Relaxed structures: Ni

Hydrostatic pressure was applied to Ni. The atoms and the lattice relaxed at each pressure.

Ni (I4/mmm), at 2 GPa, spin-polarized, relaxed in LDA (Quantum ESPRESSO):
{"group": "I4/mmm", "cell": {"a": 2.857, "c": 2.464}, "sites": [["Ni", "2a", 0, 0, 0]]}

Ni (I4/mmm), at 2 GPa, spin-polarized, relaxed in AM05 (VASP):
{"group": "I4/mmm", "cell": {"a": 2.878, "c": 2.498}, "sites": [["Ni", "2a", 0, 0, 0]]}

Ni (I4/mmm), at 4 GPa, spin-polarized, relaxed in LDA (Quantum ESPRESSO):
{"group": "I4/mmm", "cell": {"a": 2.848, "c": 2.459}, "sites": [["Ni", "2a", 0, 0, 0]]}

Ni (I4/mmm), at 4 GPa, spin-polarized, relaxed in AM05 (VASP):
{"group": "I4/mmm", "cell": {"a": 2.869, "c": 2.492}, "sites": [["Ni", "2a", 0, 0, 0]]}

Ni (I4/mmm), at 8 GPa, spin-polarized, relaxed in LDA (Quantum ESPRESSO):
{"group": "I4/mmm", "cell": {"a": 2.832, "c": 2.451}, "sites": [["Ni", "2a", 0, 0, 0]]}

Ni (I4/mmm), at 8 GPa, spin-polarized, relaxed in AM05 (VASP):
{"group": "I4/mmm", "cell": {"a": 2.852, "c": 2.482}, "sites": [["Ni", "2a", 0, 0, 0]]}
